Relaxed structures: UGa3

One point defect at a time was put into UGa3: U vacancy; B interstitial. The perfect cell has 32 atoms. In each cell the atoms and the lattice relaxed.

UGa3 (Pm-3m), spin-polarized, relaxed in PBEsol:
{"group": "Pm-3m", "cell": {"a": 4.198}, "sites": [["Ga", "3c", 0, 0.5, 0.5], ["U", "1a", 0, 0, 0]]}

UGa3 (Pm-3m), spin-polarized, relaxed in LDA:
{"group": "Pm-3m", "cell": {"a": 4.156}, "sites": [["Ga", "3c", 0, 0.5, 0.5], ["U", "1a", 0, 0, 0]]}

A neutral U vacancy in UGa3 (Pm-3m), 32-atom cell, spin-polarized, relaxed in PBEsol:
{"group": "Pm-3m", "cell": {"a": 8.351}, "sites": [["Ga", "12i", 0, 0.2394, 0.2394], ["Ga", "12j", 0.2499, 0.2499, 0.5], ["U", "1b", 0.5, 0.5, 0.5], ["U", "3c", 0, 0.5, 0.5], ["U", "3d", 0, 0, 0.5]]}

A neutral U vacancy in UGa3 (Pm-3m), 32-atom cell, spin-polarized, relaxed in LDA:
{"group": "Pm-3m", "cell": {"a": 8.266}, "sites": [["Ga", "12i", 0, 0.2391, 0.2391], ["Ga", "12j", 0.25, 0.25, 0.5], ["U", "1b", 0.5, 0.5, 0.5], ["U", "3c", 0, 0.5, 0.5], ["U", "3d", 0, 0, 0.5]]}

A neutral B interstitial in UGa3 (Pm-3m), 32-atom cell, spin-polarized, relaxed in PBEsol:
{"group": "P4/mmm", "cell": {"a": 8.414, "c": 8.493}, "sites": [["B", "1a", 0, 0, 0], ["Ga", "4l", 0, 0.2554, 0], ["Ga", "4m", 0, 0.2627, 0.5], ["Ga", "4n", 0.2537, 0.5, 0], ["Ga", "4o", 0.249, 0.5, 0.5], ["Ga", "8r", 0.2502, 0.2502, 0.2514], ["U", "2g", 0, 0, 0.2745], ["U", "2h", 0.5, 0.5, 0.2524], ["U", "4i", 0, 0.5, 0.2466]]}

A neutral B interstitial in UGa3 (Pm-3m), 32-atom cell, spin-polarized, relaxed in LDA:
{"group": "P4/mmm", "cell": {"a": 8.332, "c": 8.401}, "sites": [["B", "1a", 0, 0, 0], ["Ga", "4l", 0, 0.2555, 0], ["Ga", "4m", 0, 0.2635, 0.5], ["Ga", "4n", 0.2539, 0.5, 0], ["Ga", "4o", 0.249, 0.5, 0.5], ["Ga", "8r", 0.2502, 0.2502, 0.2512], ["U", "2g", 0, 0, 0.2753], ["U", "2h", 0.5, 0.5, 0.2524], ["U", "4i", 0, 0.5, 0.2465]]}
